Relaxed structures: Mg2IrZn2

Films of Mg2IrZn2 were cut with (001), (100) or (110) faces. Each has the bulk's composition, and bare surfaces. Indices refer to the conventional cell of the ordered crystal (C2/c). The in-plane lattice was held at the bulk's, and all atoms relaxed.

Mg2IrZn2 (C2/c), relaxed in r2SCAN+D3(BJ):
{"group": "C2/c", "cell": {"a": 9.592, "b": 4.805, "c": 7.024, "beta": 110.6}, "sites": [["Ir", "4e", 0, 0.1834, 0.75], ["Mg", "8f", 0.1956, 0.1403, 0.1429], ["Zn", "8f", 0.0833, 0.3295, 0.4414]]}

The (001) surface of Mg2IrZn2 (C2/c), 9.9 Å film, relaxed in r2SCAN+D3(BJ):
15
Lattice="5.3676 -0.0133 0 -2.1479 4.308 0 0 0 22.104" pbc="T T F"
Zn 2.898 0.52 6.706
Mg 0.169 0.789 6.828
Ir 2.001 2.713 7.756
Mg -0.63 3.119 8.399
Zn 3.363 0.782 9.113
Zn 0.909 1.388 9.771
Mg 2.719 3.273 10.318
Ir 0.098 3.745 11.052
Mg 4.266 1.354 11.786
Zn 1.493 1.679 12.333
Zn -1.648 3.662 12.991
Mg 1.037 3.95 13.705
Ir -0.223 1.605 14.348
Mg 2.417 1.91 15.276
Zn -1.159 3.876 15.398

The (100) surface of Mg2IrZn2 (C2/c), 9.1 Å film, relaxed in r2SCAN:
20
Lattice="4.8466 0 0 0 7.0535 0 0 0 21.0949" pbc="T T F"
Mg 1.788 1.527 6.653
Mg 3.059 5.054 6.653
Zn 4.093 2.557 7.572
Zn 0.754 6.083 7.572
Ir 3.328 0.075 8.285
Ir 1.519 3.601 8.285
Zn 0.809 1.143 9.116
Zn 4.038 4.669 9.116
Mg 3.084 2.187 10.045
Mg 1.763 5.714 10.045
Mg 0.66 3.331 11.05
Mg 4.186 6.857 11.05
Zn 1.615 0.848 11.979
Zn 3.232 4.375 11.979
Ir 3.942 1.916 12.81
Ir 0.904 5.443 12.81
Zn 1.669 2.961 13.523
Zn 3.177 6.488 13.523
Mg 0.636 0.464 14.442
Mg 4.211 3.99 14.442

The (100) surface of Mg2IrZn2 (C2/c), 9.1 Å film, relaxed in PBEsol:
20
Lattice="4.8261 0 0 0 7.0332 0 0 0 21.0949" pbc="T T F"
Mg 1.772 1.52 6.639
Mg 3.054 5.037 6.639
Zn 4.068 2.545 7.583
Zn 0.758 6.061 7.583
Ir 3.309 0.074 8.293
Ir 1.517 3.591 8.293
Zn 0.815 1.138 9.11
Zn 4.011 4.654 9.11
Mg 3.075 2.182 10.056
Mg 1.751 5.698 10.056
Mg 0.662 3.32 11.039
Mg 4.164 6.837 11.039
Zn 1.598 0.847 11.985
Zn 3.228 4.364 11.985
Ir 3.93 1.911 12.802
Ir 0.896 5.428 12.802
Zn 1.655 2.957 13.512
Zn 3.171 6.474 13.512
Mg 0.641 0.465 14.456
Mg 4.185 3.982 14.456

The (100) surface of Mg2IrZn2 (C2/c), 9.1 Å film, relaxed in r2SCAN+D3(BJ):
20
Lattice="4.8138 0 0 0 7.0163 0 0 0 21.0949" pbc="T T F"
Mg 1.756 1.514 6.654
Mg 3.058 5.022 6.654
Zn 4.055 2.542 7.581
Zn 0.758 6.05 7.581
Ir 3.299 0.074 8.292
Ir 1.515 3.582 8.292
Zn 0.808 1.137 9.132
Zn 4.006 4.645 9.132
Mg 3.073 2.177 10.051
Mg 1.741 5.686 10.051
Mg 0.666 3.311 11.043
Mg 4.148 6.819 11.043
Zn 1.599 0.843 11.963
Zn 3.215 4.352 11.963
Ir 3.922 1.907 12.803
Ir 0.892 5.415 12.803
Zn 1.648 2.947 13.514
Zn 3.165 6.455 13.514
Mg 0.651 0.466 14.441
Mg 4.163 3.974 14.441

The (110) surface of Mg2IrZn2 (C2/c), 8.5 Å film, relaxed in r2SCAN:
20
Lattice="7.0535 -0.0039 0 -1.6904 5.1471 0 0 0 20.7426" pbc="T T F"
Mg 4.014 3.552 6.689
Mg 1.023 4.479 6.776
Zn -0.291 2.205 7.09
Zn 4.586 0.967 7.373
Ir 2.128 1.936 7.577
Mg 0.346 0.081 8.506
Ir 5.227 2.677 9.13
Zn 2.946 3.778 9.245
Zn 0.697 2.751 9.587
Mg 3.061 0.927 9.792
Mg 5.68 0.73 10.95
Zn -0.7 4.058 11.156
Zn 4.103 3.026 11.497
Ir 1.823 4.128 11.613
Mg 1.34 1.581 12.237
Ir 4.922 4.868 13.165
Zn 4.154 0.69 13.369
Zn 0.287 4.603 13.652
Mg 6.027 2.325 13.967
Mg 3.036 3.253 14.054

The (110) surface of Mg2IrZn2 (C2/c), 8.5 Å film, relaxed in PBEsol:
20
Lattice="7.0332 -0.0009 0 -1.6834 5.1338 0 0 0 20.7426" pbc="T T F"
Mg 4.025 3.572 6.694
Mg 1 4.465 6.807
Zn -0.289 2.165 7.074
Zn 4.563 0.973 7.37
Ir 2.128 1.948 7.579
Mg 0.349 0.092 8.553
Ir 5.219 2.666 9.129
Zn 2.952 3.782 9.247
Zn 0.699 2.781 9.564
Mg 3.056 0.923 9.783
Mg 5.659 0.734 10.959
Zn -0.7 4.011 11.178
Zn 4.08 3.009 11.495
Ir 1.813 4.125 11.614
Mg 1.334 1.566 12.189
Ir 4.904 4.843 13.163
Zn 4.152 0.684 13.373
Zn 0.288 4.627 13.668
Mg 6.032 2.326 13.935
Mg 3.007 3.219 14.048

The (110) surface of Mg2IrZn2 (C2/c), 8.5 Å film, relaxed in r2SCAN+D3(BJ):
20
Lattice="7.0163 -0.0088 0 -1.6851 5.0962 0 0 0 20.7426" pbc="T T F"
Mg 4 3.538 6.673
Mg 0.94 4.429 6.788
Zn -0.304 2.113 7.022
Zn 4.528 0.947 7.328
Ir 2.102 1.934 7.57
Mg 0.304 0.1 8.574
Ir 5.211 2.607 9.118
Zn 2.956 3.751 9.247
Zn 0.7 2.759 9.57
Mg 3.055 0.901 9.753
Mg 5.638 0.734 10.989
Zn -0.709 3.981 11.173
Zn 4.051 2.979 11.496
Ir 1.797 4.124 11.625
Mg 1.373 1.543 12.168
Ir 4.906 4.796 13.173
Zn 4.165 0.688 13.415
Zn 0.295 4.627 13.72
Mg 6.068 2.302 13.955
Mg 3.008 3.193 14.069
